Relaxed structures: NbW2GeSi5

In NbW2GeSi5, every Ge atom was replaced by V, Pd, Sn or Ta. Each began in the structure of NbW2GeSi5, and the atoms and the lattice relaxed within its symmetry.

NbW2VSi5 (Cm), relaxed in PBEsol (VASP):
{"group": "Cm", "cell": {"a": 8.588, "b": 3.208, "c": 9.71, "beta": 111.32}, "sites": [["Nb", "2a", 0.4978, 0.5, 0.3337], ["Si", "2a", 0.1644, 0.5, 0.2182], ["Si", "2a", 0.1655, 0.5, 0.557], ["Si", "2a", 0.1679, 0.5, 0.8896], ["Si", "2a", 0.3308, 0, 0.1068], ["Si", "2a", 0.336, 0, 0.7776], ["V", "2a", 0.332, 0, 0.4499], ["W", "2a", 0.0071, 0, 0.6719], ["W", "2a", 0.4984, 0.5, 0.9952]]}

NbW2VSi5 (Cm), relaxed in rev-vdW-DF2 (CP2K):
{"group": "Cm", "cell": {"a": 8.646, "b": 3.238, "c": 9.794, "beta": 111.39}, "sites": [["Nb", "2a", 0.4977, 0.5, 0.3336], ["Si", "2a", 0.1645, 0.5, 0.5561], ["Si", "2a", 0.1647, 0.5, 0.2185], ["Si", "2a", 0.1676, 0.5, 0.8896], ["Si", "2a", 0.3314, 0, 0.1066], ["Si", "2a", 0.3359, 0, 0.7773], ["V", "2a", 0.3326, 0, 0.4518], ["W", "2a", 0.0069, 0, 0.6717], ["W", "2a", 0.4987, 0.5, 0.9947]]}

NbW2PdSi5 (Cm), relaxed in PBEsol (VASP):
{"group": "Cm", "cell": {"a": 8.548, "b": 3.134, "c": 10.191, "beta": 111.65}, "sites": [["Nb", "2a", 0.0015, 0, 0.3148], ["Pd", "2a", 0.3369, 0, 0.4508], ["Si", "2a", 0.1639, 0.5, 0.5717], ["Si", "2a", 0.1678, 0.5, 0.8933], ["Si", "2a", 0.1707, 0.5, 0.2046], ["Si", "2a", 0.328, 0, 0.7803], ["Si", "2a", 0.3326, 0, 0.1019], ["W", "2a", 0.001, 0, 0.6887], ["W", "2a", 0.4977, 0.5, 0.9938]]}

NbW2PdSi5 (Cm), relaxed in rev-vdW-DF2 (CP2K):
{"group": "Cm", "cell": {"a": 8.603, "b": 3.166, "c": 10.295, "beta": 111.69}, "sites": [["Nb", "2a", 0.0018, 0, 0.3135], ["Pd", "2a", 0.3386, 0, 0.4514], ["Si", "2a", 0.1637, 0.5, 0.5725], ["Si", "2a", 0.1671, 0.5, 0.8932], ["Si", "2a", 0.1709, 0.5, 0.2038], ["Si", "2a", 0.3276, 0, 0.7804], ["Si", "2a", 0.3324, 0, 0.1015], ["W", "2a", 0.0004, 0, 0.69], ["W", "2a", 0.4975, 0.5, 0.9937]]}

NbW2SnSi5 (Cm), relaxed in PBEsol (VASP):
{"group": "Cm", "cell": {"a": 8.765, "b": 3.263, "c": 9.953, "beta": 111.78}, "sites": [["Nb", "2a", 0.4992, 0.5, 0.3206], ["Si", "2a", 0.1587, 0.5, 0.2028], ["Si", "2a", 0.1631, 0.5, 0.5699], ["Si", "2a", 0.1683, 0.5, 0.8918], ["Si", "2a", 0.3344, 0, 0.1054], ["Si", "2a", 0.3363, 0, 0.7827], ["Sn", "2a", 0.3319, 0, 0.4469], ["W", "2a", 0.0098, 0, 0.6849], ["W", "2a", 0.4982, 0.5, 0.9949]]}

NbW2SnSi5 (Cm), relaxed in rev-vdW-DF2 (CP2K):
{"group": "Cm", "cell": {"a": 8.849, "b": 3.299, "c": 10.095, "beta": 111.72}, "sites": [["Nb", "2a", 0.4986, 0.5, 0.3179], ["Si", "2a", 0.1572, 0.5, 0.2003], ["Si", "2a", 0.163, 0.5, 0.5725], ["Si", "2a", 0.1681, 0.5, 0.892], ["Si", "2a", 0.3345, 0, 0.1049], ["Si", "2a", 0.3372, 0, 0.7837], ["Sn", "2a", 0.3323, 0, 0.4471], ["W", "2a", 0.011, 0, 0.6873], ["W", "2a", 0.4981, 0.5, 0.9943]]}

NbW2TaSi5 (Cm), relaxed in PBEsol (VASP):
{"group": "Cm", "cell": {"a": 8.896, "b": 3.292, "c": 9.368, "beta": 105.6}, "sites": [["Nb", "2a", 0.4669, 0.5, 0.3132], ["Si", "2a", 0.1146, 0.5, 0.5113], ["Si", "2a", 0.1609, 0.5, 0.2347], ["Si", "2a", 0.1894, 0.5, 0.8924], ["Si", "2a", 0.3285, 0, 0.1019], ["Si", "2a", 0.3631, 0, 0.779], ["Ta", "2a", 0.3173, 0, 0.4917], ["W", "2a", 0.0067, 0, 0.989], ["W", "2a", 0.0526, 0, 0.6868]]}

NbW2TaSi5 (Cm), relaxed in rev-vdW-DF2 (CP2K):
{"group": "Cm", "cell": {"a": 8.967, "b": 3.317, "c": 9.455, "beta": 105.59}, "sites": [["Nb", "2a", 0.467, 0.5, 0.3128], ["Si", "2a", 0.1139, 0.5, 0.5113], ["Si", "2a", 0.1625, 0.5, 0.237], ["Si", "2a", 0.189, 0.5, 0.8923], ["Si", "2a", 0.3291, 0, 0.1013], ["Si", "2a", 0.3628, 0, 0.7783], ["Ta", "2a", 0.3175, 0, 0.4936], ["W", "2a", 0.0059, 0, 0.9869], ["W", "2a", 0.0522, 0, 0.6866]]}

NbW2PdSi5 (Cm), held on the lattice of NbW2GeSi5, relaxed in r2SCAN (VASP):
{"group": "Cm", "cell": {"a": 8.601, "b": 3.241, "c": 9.786, "beta": 112.11}, "sites": [["Nb", "2a", 0.0035, 0, 0.3194], ["Pd", "2a", 0.3341, 0, 0.4479], ["Si", "2a", 0.163, 0.5, 0.5722], ["Si", "2a", 0.167, 0.5, 0.8923], ["Si", "2a", 0.1707, 0.5, 0.2041], ["Si", "2a", 0.3284, 0, 0.7794], ["Si", "2a", 0.3348, 0, 0.1046], ["W", "2a", 0.0006, 0, 0.6855], ["W", "2a", 0.498, 0.5, 0.9946]]}

NbW2PdSi5 (Cm), held on the lattice of NbW2GeSi5, relaxed in PBEsol (VASP):
{"group": "Cm", "cell": {"a": 8.608, "b": 3.231, "c": 9.745, "beta": 111.98}, "sites": [["Nb", "2a", 0.0025, 0, 0.3206], ["Pd", "2a", 0.3332, 0, 0.4483], ["Si", "2a", 0.1633, 0.5, 0.5691], ["Si", "2a", 0.1676, 0.5, 0.8925], ["Si", "2a", 0.1709, 0.5, 0.2072], ["Si", "2a", 0.3288, 0, 0.7788], ["Si", "2a", 0.3344, 0, 0.1051], ["W", "2a", 0.0011, 0, 0.6839], ["W", "2a", 0.4982, 0.5, 0.9945]]}

NbW2PdSi5 (Cm), held on the lattice of NbW2GeSi5, relaxed in rev-vdW-DF2 (CP2K):
{"group": "Cm", "cell": {"a": 8.686, "b": 3.266, "c": 9.857, "beta": 112.04}, "sites": [["Nb", "2a", 0.0031, 0, 0.319], ["Pd", "2a", 0.3352, 0, 0.449], ["Si", "2a", 0.1626, 0.5, 0.5696], ["Si", "2a", 0.1669, 0.5, 0.8926], ["Si", "2a", 0.1714, 0.5, 0.2065], ["Si", "2a", 0.3281, 0, 0.7786], ["Si", "2a", 0.3346, 0, 0.1048], ["W", "2a", 0.0002, 0, 0.6857], ["W", "2a", 0.4979, 0.5, 0.9942]]}
